Monoclinic Co2MnNi6 from first principles

This crystal was derived from Co2PdNi6 (C2/m) by replacing Pd by Mn.

Structure relaxed by r2SCAN in our DFT code. Relaxed separately: the hybrid HSE06 (our DFT code) and PBEsol (our DFT code).

Computing times, on virtual CPUs of a shared AMD EPYC server
Method | k-points | One run
r2SCAN (our DFT code) | 10×10×5 | 2.3 min on 2 CPUs
r2SCAN (VASP) | 10×10×5 | not given
PBEsol (our DFT code) | 10×10×5 | 2.3 min on 1 CPU
MS-B86bl (VASP) | 10×10×5 | not given
r2SCAN+rVV10 (our DFT code) | 10×10×5 | 63 s on 2 CPUs
HSE06 (our DFT code) | 10×10×5 | 8.2 min on 16 CPUs
PBEsol+DMFT (w2dynamics) | 10×10×10 | not given
One run is the wall time to compute the 9-atom cell from scratch, at fixed geometry with those k-points, plus any analysis of its bands, orbitals and charges, which differs between methods. DMFT's k-points and times are for primitive cells, which can have fewer atoms, and one run covers its bands and all the iterations of its loop.

r2SCAN tends to overstate a metal's moments. The formation energy's elemental references include antiferromagnetic fcc Mn. HSE06 tends to make a metal's bands too wide and its moments too large, so a GGA is often nearer to measurement. The density of states is a broadened average over interpolated bands, and can be 20% or more from the value at the Fermi level itself. Bulk Co2MnNi6 was computed with parallel spins. At its relaxed geometry under PBEsol, the lower of two antiparallel starts ends about 20 meV per magnetic atom higher, and no other order was tried. That test may not hold for r2SCAN, which finds much larger moments.

The crystal is monoclinic (C2/m). Its primitive cell in fractional coordinates:
a, b, c = 4.325, 4.325, 7.435 Å; α, β, γ = 107.56°, 107.56°, 48.34°
Co 0.3228 0.3228 0.77
Co 0.6772 0.6772 0.23
Ni 0.0015 0.0015 0.3355
Ni 0.9985 0.9985 0.6645
Ni 0.3336 0.3336 0.4451
Ni 0.6664 0.6664 0.5549
Ni 0.3374 0.3374 0.1136
Ni 0.6626 0.6626 0.8864
Mn 0 0 0

At 0 K, the machine-learned potential MACE-MPA-0 finds no imaginary vibration in a supercell of 36 atoms.

Property | Method and value
Formation energy (eV/atom) | r2SCAN gives −0.052, HSE06 gives −0.155, PBEsol gives 0.005
Spin moment per atom (μB) | r2SCAN gives 1.27, HSE06 gives 1.42, PBEsol gives 1.12
Volume per atom (Å³) | r2SCAN gives 10.90, HSE06 gives 11.67, PBEsol gives 10.59
Density of states at E_F (states/eV per atom) | r2SCAN gives 0.85, HSE06 gives 0.25, PBEsol gives 1.24

It has no band gap in r2SCAN, and the states at the Fermi level are mainly Ni d and Co d. It has none in HSE06 either. Dynamical mean-field theory (PBEsol+DMFT in w2dynamics; U = 7.3 eV and J = 0.88 eV on Co d; U = 6 eV and J = 0.76 eV on Mn d; U = 8.5 eV and J = 0.93 eV on Ni d) describes the paramagnet at 600 K. Such results depend on U and J. The paramagnet is a metal whose carriers scatter off the localised d electrons of Mn, so no mass enhancement is given. It has unscreened d moments of up to 3.4 μB.